Relaxed structures: WMoTe4

In strained WMoTe4, one Mo atom in 4 was replaced by In, Ta or Bi. All runs used one cell of 24 atoms, in which the atoms and the lattice normal to the strained plane relaxed.

WMoTe4 (P-6m2), under -1.5% of biaxial strain in the (0001) plane, relaxed in rev-vdW-DF2 (VASP):
{"group": "P-6m2", "cell": {"a": 3.496, "c": 14.166}, "sites": [["Mo", "1a", 0, 0, 0], ["Te", "2g", 0, 0, 0.3702], ["Te", "2h", "1/3", "2/3", 0.1292], ["W", "1d", "1/3", "2/3", 0.5]]}

In substituting for Mo in WMoTe4 (P-6m2), under -1.5% of biaxial strain in the (0001) plane, 1 in 4, relaxed in rev-vdW-DF2 (VASP):
24
Lattice="-6.9928 0 0 3.4964 -6.0559 0 0 0 14.6552" pbc="T T T"
Te -3.5 -2.029 1.691
Te -1.745 -4.927 1.861
Te 1.743 -4.934 1.852
Te -0.002 -2.346 2.342
Te -0.004 -6.041 5.456
Te 3.492 -6.048 5.49
Te -5.234 -3.023 5.5
Te -1.767 -3.022 5.5
W -1.738 -5.052 7.325
W 1.729 -5.052 7.325
W -3.501 -1.978 7.325
W -0.004 -2.015 7.325
Te -0.004 -6.041 9.194
Te 3.492 -6.048 9.16
Te -5.234 -3.023 9.15
Te -1.767 -3.022 9.15
Te -0.002 -2.346 12.308
Te -1.745 -4.927 12.789
Te 1.743 -4.934 12.798
Te -3.5 -2.029 12.959
Mo -0.008 -5.973 14.653
Mo -1.408 -2.869 14.653
Mo 1.404 -2.872 14.653
In 0.009 -0.322 14.653

Ta substituting for Mo in WMoTe4 (P-6m2), under -1.5% of biaxial strain in the (0001) plane, 1 in 4, relaxed in rev-vdW-DF2 (VASP):
{"group": "P-6m2", "cell": {"a": 6.993, "c": 14.157}, "sites": [["Mo", "3j", 0.0047, 0.5023, 0], ["Ta", "1a", 0, 0, 0], ["Te", "2g", 0, 0, 0.3702], ["Te", "2i", "2/3", "1/3", 0.1274], ["Te", "6n", 0.1684, 0.3367, 0.1318], ["Te", "6n", 0.5001, 0.0002, 0.3699], ["W", "1f", "2/3", "1/3", 0.5], ["W", "3k", 0.1669, 0.3338, 0.5]]}

Bi substituting for Mo in WMoTe4 (P-6m2), under -1.5% of biaxial strain in the (0001) plane, 1 in 4, relaxed in rev-vdW-DF2 (VASP):
24
Lattice="-6.9928 0 0.0027 3.4964 -6.0559 -0.0014 -0.0064 0 14.7731" pbc="T T T"
Te -3.518 -1.987 1.609
Te 1.664 -4.977 1.887
Te -1.711 -4.865 2.091
Te -0.018 -2.319 2.345
Te -0.005 -6.053 5.521
Te -5.237 -3.033 5.55
Te -1.767 -3.027 5.563
Te -0.006 -0.002 5.552
W -1.739 -5.059 7.386
W 1.73 -5.054 7.384
W -3.509 -1.994 7.386
W 0.003 -2.026 7.385
Te -0.004 -6.053 9.249
Te -5.236 -3.033 9.223
Te -1.766 -3.027 9.208
Te -0.005 -0.002 9.218
Te -0.026 -2.319 12.424
Te -1.719 -4.864 12.68
Te 1.656 -4.977 12.879
Te -3.525 -1.987 13.162
Mo -0.158 -5.762 14.771
Mo -1.384 -3 14.772
Mo 1.355 -3.001 14.77
Bi 0.148 -0.308 14.77
